Relaxed structures: Au3Cu4InSn8

One point defect at a time was put into Au3Cu4InSn8: Cu vacancy (site 2 of 4); Sn vacancy (site 4 of 8). The perfect cell has 48 atoms. Its lattice was held, and the atoms relaxed.

Au3Cu4InSn8 (P3m1), relaxed in r2SCAN:
{"group": "P3m1", "cell": {"a": 4.211, "c": 22.635}, "sites": [["Au", "1a", 0, 0, 0.7278], ["Au", "1a", 0, 0, 0.8569], ["Au", "1a", 0, 0, 0.9878], ["Cu", "1a", 0, 0, 0.2816], ["Cu", "1a", 0, 0, 0.3921], ["Cu", "1a", 0, 0, 0.5017], ["Cu", "1a", 0, 0, 0.6105], ["In", "1a", 0, 0, 0.1449], ["Sn", "1b", "1/3", "2/3", 0.0485], ["Sn", "1b", "1/3", "2/3", 0.3341], ["Sn", "1b", "1/3", "2/3", 0.5559], ["Sn", "1b", "1/3", "2/3", 0.793], ["Sn", "1c", "2/3", "1/3", 0.2322], ["Sn", "1c", "2/3", "1/3", 0.4467], ["Sn", "1c", "2/3", "1/3", 0.6642], ["Sn", "1c", "2/3", "1/3", 0.9221]]}

Au3Cu4InSn8 (P3m1), relaxed in PBEsol:
{"group": "P3m1", "cell": {"a": 4.194, "c": 22.35}, "sites": [["Au", "1a", 0, 0, 0.0109], ["Au", "1a", 0, 0, 0.1421], ["Au", "1a", 0, 0, 0.2713], ["Cu", "1a", 0, 0, 0.3891], ["Cu", "1a", 0, 0, 0.4987], ["Cu", "1a", 0, 0, 0.6089], ["Cu", "1a", 0, 0, 0.7201], ["In", "1a", 0, 0, 0.8565], ["Sn", "1b", "1/3", "2/3", 0.2062], ["Sn", "1b", "1/3", "2/3", 0.4444], ["Sn", "1b", "1/3", "2/3", 0.6662], ["Sn", "1b", "1/3", "2/3", 0.9498], ["Sn", "1c", "2/3", "1/3", 0.0768], ["Sn", "1c", "2/3", "1/3", 0.3352], ["Sn", "1c", "2/3", "1/3", 0.554], ["Sn", "1c", "2/3", "1/3", 0.7699]]}

Au3Cu4InSn8 (P3m1), relaxed in r2SCAN+D3(BJ)-ATM:
{"group": "P3m1", "cell": {"a": 4.194, "c": 22.463}, "sites": [["Au", "1a", 0, 0, 0.0107], ["Au", "1a", 0, 0, 0.1423], ["Au", "1a", 0, 0, 0.2719], ["Cu", "1a", 0, 0, 0.3897], ["Cu", "1a", 0, 0, 0.4989], ["Cu", "1a", 0, 0, 0.6088], ["Cu", "1a", 0, 0, 0.7198], ["In", "1a", 0, 0, 0.8551], ["Sn", "1b", "1/3", "2/3", 0.2066], ["Sn", "1b", "1/3", "2/3", 0.4446], ["Sn", "1b", "1/3", "2/3", 0.6665], ["Sn", "1b", "1/3", "2/3", 0.9493], ["Sn", "1c", "2/3", "1/3", 0.0768], ["Sn", "1c", "2/3", "1/3", 0.336], ["Sn", "1c", "2/3", "1/3", 0.554], ["Sn", "1c", "2/3", "1/3", 0.7691]]}

A neutral Cu vacancy (site 2 of 4) in Au3Cu4InSn8 (P3m1), 48-atom cell, relaxed in r2SCAN:
{"group": "P31m", "cell": {"a": 7.294, "c": 22.635}, "sites": [["Au", "1a", 0, 0, 0.1434], ["Au", "1a", 0, 0, 0.273], ["Au", "1a", 0, 0, 0.9938], ["Au", "2b", "1/3", "2/3", 0.0139], ["Au", "2b", "1/3", "2/3", 0.1411], ["Au", "2b", "1/3", "2/3", 0.272], ["Cu", "1a", 0, 0, 0.3906], ["Cu", "1a", 0, 0, 0.4995], ["Cu", "1a", 0, 0, 0.6103], ["Cu", "2b", "1/3", "2/3", 0.3908], ["Cu", "2b", "1/3", "2/3", 0.5008], ["Cu", "2b", "1/3", "2/3", 0.6111], ["Cu", "2b", "1/3", "2/3", 0.7224], ["In", "1a", 0, 0, 0.8608], ["In", "2b", "1/3", "2/3", 0.8499], ["Sn", "3c", 0, 0.3038, 0.7667], ["Sn", "3c", 0, 0.317, 0.074], ["Sn", "3c", 0, 0.3328, 0.5559], ["Sn", "3c", 0, 0.3339, 0.3366], ["Sn", "3c", 0, 0.6408, 0.947], ["Sn", "3c", 0, 0.6651, 0.2064], ["Sn", "3c", 0, 0.6665, 0.4459], ["Sn", "3c", 0, 0.677, 0.6682]]}

A neutral Cu vacancy (site 2 of 4) in Au3Cu4InSn8 (P3m1), 48-atom cell, relaxed in PBEsol:
{"group": "P31m", "cell": {"a": 7.264, "c": 22.35}, "sites": [["Au", "1a", 0, 0, 0.1421], ["Au", "1a", 0, 0, 0.2722], ["Au", "1a", 0, 0, 0.9961], ["Au", "2b", "1/3", "2/3", 0.0129], ["Au", "2b", "1/3", "2/3", 0.1407], ["Au", "2b", "1/3", "2/3", 0.2712], ["Cu", "1a", 0, 0, 0.3903], ["Cu", "1a", 0, 0, 0.4999], ["Cu", "1a", 0, 0, 0.6117], ["Cu", "2b", "1/3", "2/3", 0.3903], ["Cu", "2b", "1/3", "2/3", 0.5008], ["Cu", "2b", "1/3", "2/3", 0.6117], ["Cu", "2b", "1/3", "2/3", 0.7238], ["In", "1a", 0, 0, 0.863], ["In", "2b", "1/3", "2/3", 0.8505], ["Sn", "3c", 0, 0.3256, 0.668], ["Sn", "3c", 0, 0.3333, 0.446], ["Sn", "3c", 0, 0.3341, 0.2058], ["Sn", "3c", 0, 0.3574, 0.9461], ["Sn", "3c", 0, 0.6661, 0.3362], ["Sn", "3c", 0, 0.6674, 0.5563], ["Sn", "3c", 0, 0.6798, 0.0739], ["Sn", "3c", 0, 0.7002, 0.7674]]}

A neutral Cu vacancy (site 2 of 4) in Au3Cu4InSn8 (P3m1), 48-atom cell, relaxed in r2SCAN+D3(BJ)-ATM:
{"group": "P31m", "cell": {"a": 7.265, "c": 22.463}, "sites": [["Au", "1a", 0, 0, 0.0065], ["Au", "1a", 0, 0, 0.7273], ["Au", "1a", 0, 0, 0.8575], ["Au", "2b", "1/3", "2/3", 0.7283], ["Au", "2b", "1/3", "2/3", 0.8596], ["Au", "2b", "1/3", "2/3", 0.9873], ["Cu", "1a", 0, 0, 0.3888], ["Cu", "1a", 0, 0, 0.5], ["Cu", "1a", 0, 0, 0.6093], ["Cu", "2b", "1/3", "2/3", 0.2765], ["Cu", "2b", "1/3", "2/3", 0.3881], ["Cu", "2b", "1/3", "2/3", 0.4987], ["Cu", "2b", "1/3", "2/3", 0.6091], ["In", "1a", 0, 0, 0.1391], ["In", "2b", "1/3", "2/3", 0.1501], ["Sn", "3c", 0, 0.323, 0.3312], ["Sn", "3c", 0, 0.3335, 0.5537], ["Sn", "3c", 0, 0.3346, 0.794], ["Sn", "3c", 0, 0.3589, 0.0547], ["Sn", "3c", 0, 0.6661, 0.6632], ["Sn", "3c", 0, 0.6675, 0.4434], ["Sn", "3c", 0, 0.6821, 0.9268], ["Sn", "3c", 0, 0.6974, 0.2326]]}

A neutral Sn vacancy (site 4 of 8) in Au3Cu4InSn8 (P3m1), 48-atom cell, relaxed in r2SCAN:
{"group": "P31m", "cell": {"a": 7.294, "c": 22.635}, "sites": [["Au", "3c", 0, 0.3282, 0.0111], ["Au", "3c", 0, 0.3319, 0.2724], ["Au", "3c", 0, 0.3352, 0.1428], ["Cu", "3c", 0, 0.3336, 0.3902], ["Cu", "3c", 0, 0.3381, 0.4997], ["Cu", "3c", 0, 0.3412, 0.6092], ["Cu", "3c", 0, 0.3527, 0.7197], ["In", "3c", 0, 0.3759, 0.8514], ["Sn", "1a", 0, 0, 0.2059], ["Sn", "1a", 0, 0, 0.4457], ["Sn", "1a", 0, 0, 0.9465], ["Sn", "2b", "1/3", "2/3", 0.2074], ["Sn", "2b", "1/3", "2/3", 0.4461], ["Sn", "2b", "1/3", "2/3", 0.6656], ["Sn", "2b", "1/3", "2/3", 0.9517], ["Sn", "3c", 0, 0.6667, 0.3368], ["Sn", "3c", 0, 0.6673, 0.0769], ["Sn", "3c", 0, 0.6768, 0.5565], ["Sn", "3c", 0, 0.7042, 0.764]]}

A neutral Sn vacancy (site 4 of 8) in Au3Cu4InSn8 (P3m1), 48-atom cell, relaxed in PBEsol:
{"group": "P31m", "cell": {"a": 7.264, "c": 22.35}, "sites": [["Au", "3c", 0, 0.6642, 0.1417], ["Au", "3c", 0, 0.6686, 0.2716], ["Au", "3c", 0, 0.6762, 0.0097], ["Cu", "3c", 0, 0.6395, 0.7219], ["Cu", "3c", 0, 0.6614, 0.5003], ["Cu", "3c", 0, 0.6617, 0.6108], ["Cu", "3c", 0, 0.6667, 0.3901], ["In", "3c", 0, 0.6181, 0.8528], ["Sn", "1a", 0, 0, 0.2048], ["Sn", "1a", 0, 0, 0.4462], ["Sn", "1a", 0, 0, 0.941], ["Sn", "2b", "1/3", "2/3", 0.2068], ["Sn", "2b", "1/3", "2/3", 0.4462], ["Sn", "2b", "1/3", "2/3", 0.6656], ["Sn", "2b", "1/3", "2/3", 0.9519], ["Sn", "3c", 0, 0.2882, 0.7647], ["Sn", "3c", 0, 0.3243, 0.5574], ["Sn", "3c", 0, 0.3335, 0.3365], ["Sn", "3c", 0, 0.334, 0.0758]]}

A neutral Sn vacancy (site 4 of 8) in Au3Cu4InSn8 (P3m1), 48-atom cell, relaxed in r2SCAN+D3(BJ)-ATM:
{"group": "P31m", "cell": {"a": 7.265, "c": 22.463}, "sites": [["Au", "3c", 0, 0.6647, 0.8582], ["Au", "3c", 0, 0.6679, 0.7278], ["Au", "3c", 0, 0.6734, 0.9905], ["Cu", "3c", 0, 0.6476, 0.2789], ["Cu", "3c", 0, 0.6604, 0.3897], ["Cu", "3c", 0, 0.6618, 0.4996], ["Cu", "3c", 0, 0.6664, 0.6095], ["In", "3c", 0, 0.6279, 0.148], ["Sn", "1a", 0, 0, 0.0569], ["Sn", "1a", 0, 0, 0.5538], ["Sn", "1a", 0, 0, 0.7946], ["Sn", "2b", "1/3", "2/3", 0.0499], ["Sn", "2b", "1/3", "2/3", 0.3338], ["Sn", "2b", "1/3", "2/3", 0.5535], ["Sn", "2b", "1/3", "2/3", 0.7931], ["Sn", "3c", 0, 0.2975, 0.2348], ["Sn", "3c", 0, 0.3237, 0.4428], ["Sn", "3c", 0, 0.3331, 0.6631], ["Sn", "3c", 0, 0.3334, 0.9243]]}
